Relaxed structures: Au3Te6BrCl2

In Au3Te6BrCl2, every Au atom was replaced by Cu or Ag. Each began in the structure of Au3Te6BrCl2, and the atoms and the lattice relaxed within its symmetry.

Au3Te6BrCl2 (P1), relaxed in PBEsol:
12
Lattice="-1.2934 -4.004 4.5547 4.927 1.9903 4.4398 -6.2484 6.0228 0.1113" pbc="T T T"
Au -6.239 6.016 0.116
Te -5.566 4.015 1.779
Te -1.968 2.014 2.884
Te -2.001 6.009 2.909
Au -1.334 0.009 4.54
Au -1.343 4.012 4.559
Br 1.889 1.974 4.901
Cl -4.373 0.02 5.09
Cl -4.388 4.009 5.127
Te -0.657 -1.984 6.202
Te -0.722 2.004 6.227
Te 3.01 -0.019 7.332

Au3Te6BrCl2 (P1), relaxed in HSE06:
12
Lattice="-1.2634 -4.0117 4.597 5.2084 2.0055 4.6028 -6.4755 6.0185 -0.0068" pbc="T T T"
Au -6.45 6.013 0.011
Te -5.748 4.007 1.666
Te -1.907 2.014 2.941
Te -1.914 6.02 2.959
Au -1.266 0.006 4.595
Au -1.261 4.016 4.609
Cl -4.583 0.006 5.043
Br 2.02 1.989 5.015
Cl -4.587 4.016 5.086
Te -0.563 -1.996 6.244
Te -0.624 2.005 6.269
Te 3.339 -0.007 7.553

Cu3Te6BrCl2 (P1), relaxed in HSE06:
12
Lattice="-1.0411 -3.9896 4.545 4.6099 1.5087 4.1812 -6.676 6.5444 0.1162" pbc="T T T"
Cu -0.228 0.124 0.139
Te -5.976 4.716 1.749
Te -2.035 2.134 2.93
Te -2.368 6.149 2.872
Br 1.757 1.314 4.483
Cu -2.069 4.157 4.524
Cu -1.741 0.15 4.588
Cl -4.49 3.873 4.75
Cl -4.162 -0.1 4.791
Te -1.072 2.213 6.006
Te -0.721 -1.77 6.091
Te 2.958 -0.38 7.21

Ag3Te6BrCl2 (P1), relaxed in HSE06:
12
Lattice="-1.3645 -4.3646 4.4766 4.8601 2.1637 4.2613 -6.2733 6.5804 0.214" pbc="T T T"
Ag -0.048 -0.017 0.11
Te -5.661 4.374 1.894
Te -1.909 2.208 2.877
Te -1.916 6.554 2.974
Ag -1.585 0.039 4.545
Br 1.817 2.143 4.514
Ag -1.587 4.358 4.587
Cl -4.404 0.072 4.842
Cl -4.409 4.357 4.877
Te -0.822 -2.142 6.123
Te -0.882 2.182 6.164
Te 3.038 -0.028 7.221

Cu3Te6BrCl2 (P1), held on the lattice of Au3Te6BrCl2, relaxed in PBEsol:
12
Lattice="-1.3002 -4.0038 4.5535 4.9359 1.9997 4.4422 -6.2413 6.0084 0.1102" pbc="T T T"
Te -5.698 3.996 1.64
Te -1.833 1.997 3.037
Te -1.853 6.001 3.051
Cu 4.672 1.996 4.54
Cu -1.654 -0.003 4.66
Cu -1.669 3.998 4.669
Br 2.089 2.032 4.751
Cl -4.027 0.032 4.963
Cl -4.043 3.976 4.997
Te -0.779 -1.992 6.103
Te -0.802 1.997 6.102
Te 3.139 -0.008 7.484

Cu3Te6BrCl2 (P1), held on the lattice of Au3Te6BrCl2, relaxed in HSE06:
12
Lattice="-1.2619 -4.0111 4.5984 5.2096 2.0035 4.6058 -6.4756 6.0183 -0.0091" pbc="T T T"
Te -5.982 4.01 1.513
Te -1.798 1.993 3.049
Te -1.819 6.005 3.061
Cu -1.618 -0.005 4.699
Cu 4.892 2.009 4.685
Cu -1.653 3.994 4.702
Br 2.289 2.041 4.867
Cl -4.006 0.046 5.027
Cl -4.035 3.973 5.032
Te -0.765 -2.003 6.162
Te -0.769 2 6.167
Te 3.419 -0.002 7.65
